Relaxed structures: AgIn2

One point defect at a time was put into AgIn2: In-on-Ag antisite; In vacancy; N interstitial. The perfect cell has 24 atoms. Its lattice was held, and the atoms relaxed.

A neutral In-on-Ag antisite in AgIn2 (I4/mcm), 24-atom cell, relaxed in PBE (Quantum ESPRESSO):
{"group": "I422", "cell": {"a": 9.812, "c": 11.628}, "sites": [["Ag", "2a", 0, 0, 0], ["Ag", "4c", 0, 0.5, 0], ["Ag", "4d", 0, 0.5, 0.25], ["Ag", "4e", 0, 0, 0.2483], ["In", "2b", 0, 0, 0.5], ["In", "16k", 0.0933, 0.2504, 0.876], ["In", "16k", 0.098, 0.2567, 0.3702]]}

A neutral In vacancy in AgIn2 (I4/mcm), 24-atom cell, relaxed in PBE (Quantum ESPRESSO):
{"group": "Imm2", "cell": {"a": 9.812, "b": 11.628, "c": 9.812}, "sites": [["Ag", "8e", 0.2422, 0.1248, 0.7458], ["Ag", "8e", 0.2491, 0.3748, 0.7543], ["In", "2a", 0, 0, 0.3317], ["In", "2a", 0, 0, 0.6396], ["In", "2b", 0, 0.5, 0.6455], ["In", "4c", 0.1546, 0.5, 0.0053], ["In", "4c", 0.1567, 0, 0.9968], ["In", "4d", 0, 0.2518, 0.8539], ["In", "4d", 0, 0.259, 0.1679], ["In", "8e", 0.154, 0.2608, 0.4976]]}

A neutral N interstitial in AgIn2 (I4/mcm), 24-atom cell, relaxed in PBE (Quantum ESPRESSO):
25
Lattice="0 -6.9384 -5.8141 0 -6.9384 5.8141 -6.9384 0 -5.8141" pbc="T T T"
In -4.742 -8.138 -8.761
In -5.755 -4.652 -8.7
In -2.558 -7.849 -5.998
In -5.843 -9.334 -5.751
In -4.672 -5.736 -5.804
In -5.865 -2.389 -5.814
Ag -3.347 -10.14 -4.386
Ag -0.268 -7.06 -4.386
Ag -3.436 -3.442 -4.311
N -4.282 -13.064 -3.764
In -2.269 -12.605 -2.946
In -4.556 -7.993 -2.881
In -2.415 -5.852 -2.881
In -5.824 -4.584 -2.922
In -1 -2.469 -2.864
In -1.015 -9.392 -2.819
Ag -3.458 -10.36 -1.43
Ag -0.047 -6.95 -1.43
Ag -3.455 -3.446 -1.429
In -4.505 -5.903 -0.136
In -2.292 -8.116 0.038
In -1.08 -4.543 0
In -1.073 -11.503 0.063
Ag -0.027 -6.972 1.503
Ag -0.023 -6.953 4.385
